Relaxed structures: In2CrO6

In In2CrO6, a fraction x of the In atoms was replaced by Sc. Every composition used one cell of 18 atoms with 4 of these sites, and the atoms and the lattice relaxed.

ScIn3Cr2O12 (Amm2), relaxed in PBEsol (VASP):
{"group": "Amm2", "cell": {"a": 5.554, "b": 5.529, "c": 14.137}, "sites": [["Cr", "2a", 0, 0, 0.0007], ["Cr", "2b", 0.5, 0, 0.498], ["In", "2a", 0, 0, 0.3162], ["In", "2a", 0, 0, 0.6825], ["In", "2b", 0.5, 0, 0.1841], ["O", "4c", 0.2383, 0, 0.0697], ["O", "4c", 0.2625, 0, 0.5672], ["O", "4d", 0, 0.2385, 0.9315], ["O", "4e", 0.5, 0.2389, 0.4284], ["O", "8f", 0.2533, 0.2451, 0.7518], ["Sc", "2b", 0.5, 0, 0.8178]]}

ScInCrO6 (Fmm2), relaxed in r2SCAN (VASP):
{"group": "Fmm2", "cell": {"a": 5.505, "b": 5.546, "c": 14.175}, "sites": [["Cr", "4a", 0, 0, 0.999], ["In", "4a", 0, 0, 0.684], ["O", "8b", 0.25, 0.25, 0.2528], ["O", "8c", 0, 0.2387, 0.0687], ["O", "8d", 0.2401, 0, 0.9289], ["Sc", "4a", 0, 0, 0.3161]]}

ScInCrO6 (Fmm2), relaxed in PBEsol (VASP):
{"group": "Fmm2", "cell": {"a": 5.481, "b": 5.531, "c": 14.096}, "sites": [["Cr", "4a", 0, 0, 0.9987], ["In", "4a", 0, 0, 0.6839], ["O", "8b", 0.25, 0.25, 0.2535], ["O", "8c", 0, 0.2384, 0.0682], ["O", "8d", 0.2402, 0, 0.9288], ["Sc", "4a", 0, 0, 0.3166]]}

Sc3InCr2O12 (Amm2), relaxed in PBEsol (VASP):
{"group": "Amm2", "cell": {"a": 5.477, "b": 5.45, "c": 14.053}, "sites": [["Cr", "2a", 0, 0, 0.0015], ["Cr", "2b", 0.5, 0, 0.4999], ["In", "2b", 0.5, 0, 0.8158], ["O", "4c", 0.2398, 0, 0.9316], ["O", "4c", 0.2602, 0, 0.4294], ["O", "4d", 0, 0.2412, 0.0715], ["O", "4e", 0.5, 0.2407, 0.5706], ["O", "8f", 0.2454, 0.2458, 0.2483], ["Sc", "2a", 0, 0, 0.3147], ["Sc", "2a", 0, 0, 0.6845], ["Sc", "2b", 0.5, 0, 0.1844]]}

Sc2CrO6 (I-42m), relaxed in r2SCAN (VASP):
{"group": "I-42m", "cell": {"a": 3.854, "c": 14.118}, "sites": [["Cr", "2b", 0, 0, 0.5], ["O", "4d", 0, 0.5, 0.25], ["O", "8i", 0.2414, 0.2414, 0.4292], ["Sc", "4e", 0, 0, 0.1855]]}

Sc2CrO6 (I-42m), relaxed in PBEsol (VASP):
{"group": "I-42m", "cell": {"a": 3.832, "c": 14.011}, "sites": [["Cr", "2a", 0, 0, 0], ["O", "4d", 0, 0.5, 0.25], ["O", "8i", 0.2417, 0.2417, 0.9292], ["Sc", "4e", 0, 0, 0.3145]]}
